Relaxed structures: NaLiTaNbO6

In NaLiTaNbO6, one Na atom in 4 was replaced by Mg, Zn or Pb. All runs used one cell of 40 atoms, in which the atoms and the lattice relaxed.

Pb substituting for Na in NaLiTaNbO6 (R3), 1 in 4, relaxed in PBEsol:
{"group": "R3", "cell": {"a": 10.835, "c": 13.763}, "sites": [["Li", "3a", 0, 0, 0.7878], ["Li", "9b", 0.1665, 0.3339, 0.1176], ["Na", "9b", 0.1653, 0.3333, 0.5877], ["Nb", "3a", 0, 0, 0.9976], ["Nb", "9b", 0.1688, 0.3393, 0.3286], ["O", "9b", 0.0011, 0.8001, 0.738], ["O", "9b", 0.0019, 0.2938, 0.7371], ["O", "9b", 0.0033, 0.7161, 0.2352], ["O", "9b", 0.0045, 0.2257, 0.2341], ["O", "9b", 0.0394, 0.8726, 0.4021], ["O", "9b", 0.045, 0.1611, 0.9032], ["O", "9b", 0.1675, 0.1289, 0.0739], ["O", "9b", 0.1692, 0.05, 0.5668], ["Pb", "3a", 0, 0, 0.2474], ["Ta", "3a", 0, 0, 0.4912], ["Ta", "9b", 0.006, 0.5043, 0.4925]]}
